Relaxed structures: FeCo2Ga

In FeCo2Ga, one Fe atom in 8 was replaced by Al, Mo or Sn. All runs used one cell of 32 atoms, in which the atoms and the lattice relaxed.

Al substituting for Fe in FeCo2Ga (Fm-3m), 1 in 8, spin-polarized, relaxed in r2SCAN:
{"group": "Fm-3m", "cell": {"a": 11.347}, "sites": [["Al", "4a", 0, 0, 0], ["Co", "32f", 0.125, 0.125, 0.375], ["Co", "32f", 0.1259, 0.1259, 0.1259], ["Fe", "4b", 0, 0, 0.5], ["Fe", "24d", 0, 0.25, 0.25], ["Ga", "8c", 0.25, 0.25, 0.25], ["Ga", "24e", 0, 0, 0.25]]}

Al substituting for Fe in FeCo2Ga (Fm-3m), 1 in 8, spin-polarized, relaxed in PBEsol:
{"group": "Fm-3m", "cell": {"a": 11.278}, "sites": [["Al", "4a", 0, 0, 0], ["Co", "32f", 0.125, 0.125, 0.375], ["Co", "32f", 0.1259, 0.1259, 0.1259], ["Fe", "4b", 0, 0, 0.5], ["Fe", "24d", 0, 0.25, 0.25], ["Ga", "8c", 0.25, 0.25, 0.25], ["Ga", "24e", 0, 0, 0.2506]]}

Al substituting for Fe in FeCo2Ga (Fm-3m), 1 in 8, spin-polarized, relaxed in r2SCAN+rVV10:
{"group": "Fm-3m", "cell": {"a": 11.31}, "sites": [["Al", "4a", 0, 0, 0], ["Co", "32f", 0.125, 0.125, 0.375], ["Co", "32f", 0.1259, 0.1259, 0.1259], ["Fe", "4b", 0, 0, 0.5], ["Fe", "24d", 0, 0.25, 0.25], ["Ga", "8c", 0.25, 0.25, 0.25], ["Ga", "24e", 0, 0, 0.25]]}

Mo substituting for Fe in FeCo2Ga (Fm-3m), 1 in 8, spin-polarized, relaxed in r2SCAN:
{"group": "Fm-3m", "cell": {"a": 11.394}, "sites": [["Co", "32f", 0.1254, 0.1254, 0.3746], ["Co", "32f", 0.1257, 0.1257, 0.1257], ["Fe", "4b", 0, 0, 0.5], ["Fe", "24d", 0, 0.25, 0.25], ["Ga", "8c", 0.25, 0.25, 0.25], ["Ga", "24e", 0, 0, 0.2521], ["Mo", "4a", 0, 0, 0]]}

Mo substituting for Fe in FeCo2Ga (Fm-3m), 1 in 8, spin-polarized, relaxed in PBEsol:
{"group": "Fm-3m", "cell": {"a": 11.327}, "sites": [["Co", "32f", 0.1253, 0.1253, 0.3747], ["Co", "32f", 0.1259, 0.1259, 0.1259], ["Fe", "4b", 0, 0, 0.5], ["Fe", "24d", 0, 0.25, 0.25], ["Ga", "8c", 0.25, 0.25, 0.25], ["Ga", "24e", 0, 0, 0.2517], ["Mo", "4a", 0, 0, 0]]}

Mo substituting for Fe in FeCo2Ga (Fm-3m), 1 in 8, spin-polarized, relaxed in r2SCAN+rVV10:
{"group": "Fm-3m", "cell": {"a": 11.358}, "sites": [["Co", "32f", 0.1254, 0.1254, 0.3746], ["Co", "32f", 0.1257, 0.1257, 0.1257], ["Fe", "4b", 0, 0, 0.5], ["Fe", "24d", 0, 0.25, 0.25], ["Ga", "8c", 0.25, 0.25, 0.25], ["Ga", "24e", 0, 0, 0.2521], ["Mo", "4a", 0, 0, 0]]}

Sn substituting for Fe in FeCo2Ga (Fm-3m), 1 in 8, spin-polarized, relaxed in r2SCAN:
{"group": "Fm-3m", "cell": {"a": 11.426}, "sites": [["Co", "32f", 0.1252, 0.1252, 0.3748], ["Co", "32f", 0.1281, 0.1281, 0.1281], ["Fe", "4b", 0, 0, 0.5], ["Fe", "24d", 0, 0.25, 0.25], ["Ga", "8c", 0.25, 0.25, 0.25], ["Ga", "24e", 0, 0, 0.2542], ["Sn", "4a", 0, 0, 0]]}

Sn substituting for Fe in FeCo2Ga (Fm-3m), 1 in 8, spin-polarized, relaxed in PBEsol:
{"group": "Fm-3m", "cell": {"a": 11.359}, "sites": [["Co", "32f", 0.1253, 0.1253, 0.3747], ["Co", "32f", 0.1281, 0.1281, 0.1281], ["Fe", "4b", 0, 0, 0.5], ["Fe", "24d", 0, 0.25, 0.25], ["Ga", "8c", 0.25, 0.25, 0.25], ["Ga", "24e", 0, 0, 0.2547], ["Sn", "4a", 0, 0, 0]]}

Sn substituting for Fe in FeCo2Ga (Fm-3m), 1 in 8, spin-polarized, relaxed in r2SCAN+rVV10:
{"group": "Fm-3m", "cell": {"a": 11.388}, "sites": [["Co", "32f", 0.1252, 0.1252, 0.3748], ["Co", "32f", 0.1281, 0.1281, 0.1281], ["Fe", "4b", 0, 0, 0.5], ["Fe", "24d", 0, 0.25, 0.25], ["Ga", "8c", 0.25, 0.25, 0.25], ["Ga", "24e", 0, 0, 0.2541], ["Sn", "4a", 0, 0, 0]]}
